Relaxed structures: MgCu2In

One point defect at a time was put into MgCu2In: Cu vacancy; Mg-on-Cu antisite; Mg-on-In antisite. The perfect cell has 32 atoms. Its lattice was held, and the atoms relaxed.

A neutral Cu vacancy in MgCu2In (P63/mmc), 32-atom cell, relaxed in r2SCAN:
{"group": "P3m1", "cell": {"a": 8.771, "c": 7.905}, "sites": [["Cu", "1a", 0, 0, 0.9265], ["Cu", "1c", "2/3", "1/3", 0.0918], ["Cu", "1c", "2/3", "1/3", 0.4109], ["Cu", "3d", 0.0022, 0.5011, 0.907], ["Cu", "3d", 0.1645, 0.3291, 0.0908], ["Cu", "3d", 0.1688, 0.3377, 0.4043], ["Cu", "3d", 0.501, 0.002, 0.5891], ["In", "1b", "1/3", "2/3", 0.0102], ["In", "1b", "1/3", "2/3", 0.4963], ["In", "3d", 0.3224, 0.1612, 0.5073], ["In", "3d", 0.3346, 0.1673, 0.99], ["Mg", "1a", 0, 0, 0.2659], ["Mg", "1c", "2/3", "1/3", 0.7476], ["Mg", "3d", 0.1701, 0.3403, 0.7489], ["Mg", "3d", 0.5033, 0.0066, 0.2486]]}

A neutral Cu vacancy in MgCu2In (P63/mmc), 32-atom cell, relaxed in PBEsol:
{"group": "P3m1", "cell": {"a": 8.737, "c": 7.859}, "sites": [["Cu", "1a", 0, 0, 0.5881], ["Cu", "1a", 0, 0, 0.9077], ["Cu", "1b", "1/3", "2/3", 0.0767], ["Cu", "3d", 0.0038, 0.5019, 0.91], ["Cu", "3d", 0.3306, 0.1653, 0.4111], ["Cu", "3d", 0.3354, 0.1677, 0.0931], ["Cu", "3d", 0.5027, 0.0054, 0.5961], ["In", "1c", "2/3", "1/3", 0.5005], ["In", "1c", "2/3", "1/3", 0.9913], ["In", "3d", 0.1661, 0.3321, 0.0079], ["In", "3d", 0.1727, 0.3455, 0.4931], ["Mg", "1a", 0, 0, 0.2516], ["Mg", "1b", "1/3", "2/3", 0.7351], ["Mg", "3d", 0.3275, 0.1637, 0.7512], ["Mg", "3d", 0.5024, 0.0049, 0.2516]]}

A neutral Mg-on-Cu antisite in MgCu2In (P63/mmc), 32-atom cell, relaxed in r2SCAN:
{"group": "P3m1", "cell": {"a": 8.771, "c": 7.905}, "sites": [["Cu", "1a", 0, 0, 0.928], ["Cu", "1c", "2/3", "1/3", 0.0848], ["Cu", "1c", "2/3", "1/3", 0.3986], ["Cu", "3d", 0.0021, 0.5011, 0.5916], ["Cu", "3d", 0.1645, 0.3289, 0.0959], ["Cu", "3d", 0.165, 0.3299, 0.4138], ["Cu", "3d", 0.5, 0.0001, 0.9095], ["In", "1b", "1/3", "2/3", 0.0208], ["In", "1b", "1/3", "2/3", 0.481], ["In", "3d", 0.3334, 0.1667, 0.9909], ["In", "3d", 0.3429, 0.1715, 0.4869], ["Mg", "1a", 0, 0, 0.251], ["Mg", "1a", 0, 0, 0.613], ["Mg", "1c", "2/3", "1/3", 0.7446], ["Mg", "3d", 0.1814, 0.3628, 0.7565], ["Mg", "3d", 0.5013, 0.0027, 0.2477]]}

A neutral Mg-on-Cu antisite in MgCu2In (P63/mmc), 32-atom cell, relaxed in PBEsol:
{"group": "P3m1", "cell": {"a": 8.737, "c": 7.859}, "sites": [["Cu", "1a", 0, 0, 0.6014], ["Cu", "1a", 0, 0, 0.9158], ["Cu", "1b", "1/3", "2/3", 0.0696], ["Cu", "3d", 0.0031, 0.5015, 0.5861], ["Cu", "3d", 0.0048, 0.5024, 0.9042], ["Cu", "3d", 0.3334, 0.1667, 0.0904], ["Cu", "3d", 0.3354, 0.1677, 0.409], ["In", "1c", "2/3", "1/3", 0.5197], ["In", "1c", "2/3", "1/3", 0.978], ["In", "3d", 0.1621, 0.3242, 0.5133], ["In", "3d", 0.1665, 0.333, 0.0098], ["Mg", "1a", 0, 0, 0.2559], ["Mg", "1b", "1/3", "2/3", 0.3846], ["Mg", "1b", "1/3", "2/3", 0.7473], ["Mg", "3d", 0.33, 0.165, 0.7526], ["Mg", "3d", 0.5154, 0.0307, 0.2438]]}

A neutral Mg-on-In antisite in MgCu2In (P63/mmc), 32-atom cell, relaxed in r2SCAN:
{"group": "P-3m1", "cell": {"a": 8.771, "c": 7.905}, "sites": [["Cu", "2d", "1/3", "2/3", 0.0933], ["Cu", "2d", "1/3", "2/3", 0.4083], ["Cu", "6i", 0.1657, 0.3313, 0.9105], ["Cu", "6i", 0.1664, 0.3328, 0.5937], ["In", "1b", 0, 0, 0.5], ["In", "3e", 0, 0.5, 0], ["In", "3f", 0, 0.5, 0.5], ["Mg", "1a", 0, 0, 0], ["Mg", "2d", "1/3", "2/3", 0.7511], ["Mg", "6i", 0.1659, 0.3318, 0.2496]]}

A neutral Mg-on-In antisite in MgCu2In (P63/mmc), 32-atom cell, relaxed in PBEsol:
{"group": "P-3m1", "cell": {"a": 8.737, "c": 7.859}, "sites": [["Cu", "2d", "1/3", "2/3", 0.5911], ["Cu", "2d", "1/3", "2/3", 0.9069], ["Cu", "6i", 0.1657, 0.3314, 0.0893], ["Cu", "6i", 0.1665, 0.3329, 0.4065], ["In", "1b", 0, 0, 0.5], ["In", "3e", 0, 0.5, 0], ["In", "3f", 0, 0.5, 0.5], ["Mg", "1a", 0, 0, 0], ["Mg", "2d", "1/3", "2/3", 0.2487], ["Mg", "6i", 0.1661, 0.3321, 0.7503]]}
